Crystal record: InGaAl8P8Sb2 (C2)

InGaAl8P8Sb2 was derived from InAl4P4As (Imm2; itself made from AlP by substitution) by replacing As by Sb, then replacing 50% of the In by Ga in an ordered pattern.

VASP relaxed the cell in r2SCAN, with PBE PAW potentials (Al, P, Ga_d, In_d, Sb), a 450 eV cutoff, Gaussian smearing of 0.02 eV. That geometry also served for G0W0@r2SCAN (VASP).

Computing times, on virtual CPUs of a shared Intel Xeon server
Method | k-points | One run
r2SCAN (VASP) | 4×4×4 | 2.7 min on 6 CPUs
r2SCAN+D3(BJ) (VASP) | 4×4×4 | 5 min on 4 CPUs
v2-sregTM (VASP) | 4×4×4 | 2.1 min on 4 CPUs
M08-SO (VASP) | 2×2×2 | 3.5 min on 12 CPUs
HSE06 (VASP) | 2×2×2 | 2.3 min on 12 CPUs
G0W0@r2SCAN (VASP) | 2×2×2 | 18 min on 16 CPUs
evGW0@PBEsol (VASP) | 2×2×2 | 22 min on 16 CPUs
One run is the wall time to compute the 20-atom cell from scratch, at fixed geometry with those k-points, plus any analysis of its bands, orbitals and charges, which differs between methods.

The G0W0@r2SCAN gap is rough, as its basis and k-mesh aren't fully converged. Spin-orbit coupling is left out of the properties listed below, though the crystal holds Sb. The formation energy's elemental references include orthorhombic P.

data_InGaAl8P8Sb2
_symmetry_space_group_name_H-M 'C2'
_symmetry_Int_Tables_number 5
_cell_length_a 5.652
_cell_length_b 28.165
_cell_length_c 5.651
_cell_angle_alpha 90
_cell_angle_beta 90.14
_cell_angle_gamma 90
loop_
_atom_site_label
_atom_site_fract_x
_atom_site_fract_y
_atom_site_fract_z
Al1 0 0.0066 0
Al2 0 0.5067 0.5
Al3 0 0.7888 0
Al4 0 0.2886 0.5
Al5 0 0.6948 0.5
Al6 0 0.194 0
Al7 0 0.6011 0
Al8 0 0.1 0.5
P1 0.2618 0.4602 0.7381
P2 0.2516 0.7414 0.2479
P3 0.2498 0.1475 0.2514
P4 0.2478 0.5535 0.2475
Sb1 0.2608 0.3475 0.261
Ga1 0 0.9097 0.5
In1 0 0.4094 0

Property | r2SCAN | G0W0@r2SCAN
Band gap (eV) | 0.72 | 1.16
Formation energy (eV/atom) | −0.559 | n/a
Volume per atom (Å³) | 22.49 | n/a
Harmonic-mean electron mass (m_e) | 0.386 | n/a

In r2SCAN the gap is indirect; the valence edge is mainly Sb p; the conduction edge is mainly Al p and P s. The self-consistent evGW0@PBEsol in the program VASP gives a band gap of 0.93 eV. M08-SO typically makes a semiconductor's gap 1.7 eV too wide. The hybrid M08-SO in the program VASP disagrees on the band gap, giving 2.67 eV. The machine-learned potential PET-OMAD-S+D3(BJ) disagrees on the formation energy, giving −0.354 eV/atom. The tight-binding model GFN1-xTB has no result, as it failed a test of convergence.

At 0 K, the machine-learned potential PET-OMAD-S+D3(BJ) finds no imaginary vibration in a supercell of 80 atoms.